Relaxed structures: Fe2Co3

Films of Fe2Co3 were cut with (0001) or (10-11) faces. Each has the bulk's composition, and bare surfaces. Indices refer to the conventional cell of the ordered crystal (R-3m). On the cubic axes of the simpler crystal in which Fe and Co aren't told apart, (0001) is of the type {111} and (10-11) is of the type {733}. The in-plane lattice was held at the bulk's, and all atoms relaxed.

The (0001) surface of Fe2Co3 (R-3m), 10.1 Å film, spin-polarized, not the ground state, relaxed in PBEsol:
5
Lattice="2.4531 0 0 -1.2265 2.1244 0 0 0 21.0302" pbc="T T F"
Fe 0 0 6.483
Co 1.227 0.708 8.523
Co 0 1.416 10.515
Co 0 0 12.508
Fe 1.227 0.708 14.547
